Monoclinic CePd2Al3In5 from first principles

CePd2Al3In5 was built from CePd2Al8 (C2/m) by replacing 62.5% of the Al by In in an ordered pattern.

The geometry is from PBEsol (VASP, 500 eV cutoff) under symmetry constraints. Single-point runs followed with the hybrid HSE06 (our DFT code). Values from the machine-learned potential PET-OMat-S follow a separate relaxation.

Computing times, on virtual CPUs of a shared AMD EPYC server
Method | k-points | One run
PBEsol (VASP) | 7×7×4 | not given
r2SCAN (our DFT code) | 7×7×4 | 85 s on 12 CPUs
MGGAC (VASP) | 7×7×4 | not given
HSE06 (our DFT code) | 7×7×4 | 13 min on 16 CPUs
HSE12s (our DFT code) | 7×7×4 | 19 min on 16 CPUs
PET-OMat-S | n/a | under 1 s on 1 CPU
One run is the wall time to compute the 11-atom cell from scratch, at fixed geometry with those k-points, plus any analysis of its bands, orbitals and charges, which differs between methods.

HSE06 tends to make a metal's bands too wide and its moments too large, so a GGA is often nearer to measurement. The spins were started parallel, and another order may lie lower.

The crystal is monoclinic (Cm). Its primitive cell in JSON:
{"lattice_angstrom": [[6.0768, -2.3381, 0.13], [6.0768, 2.3381, 0.13], [-5.1425, 0.0, 7.8545]], "species": ["Al", "Al", "Al", "In", "In", "In", "In", "In", "Pd", "Pd", "Ce"], "fractional": [[0.0754, 0.0754, 0.4138], [0.2953, 0.2953, 0.3681], [0.3694, 0.3694, 0.701], [0.9387, 0.9387, 0.595], [0.6946, 0.6946, 0.625], [0.342, 0.342, 0.104], [0.6482, 0.6482, 0.9076], [0.6197, 0.6197, 0.273], [0.1982, 0.1982, 0.7684], [0.832, 0.832, 0.254], [0.9865, 0.9865, 0.9901]]}

Property | PBEsol | HSE06 | PET-OMat-S
Formation energy (eV/atom) | −0.362 | n/a | −0.356
Spin moment per atom (μB) | 0.09 | 0.09 | n/a
Volume per atom (Å³) | 20.58 | n/a | 21.67
Bulk modulus (GPa) | n/a | n/a | 68

It has no band gap in PBEsol, and the states at the Fermi level are mainly Ce f. It has none in HSE06 or HSE12s either.

At 0 K, PET-OMat-S finds no imaginary vibration in a supercell of 44 atoms. Its PBEsol energy of mixing from CePd2Al8 and CePd2In8 in the C2/m structure is +35 meV/atom.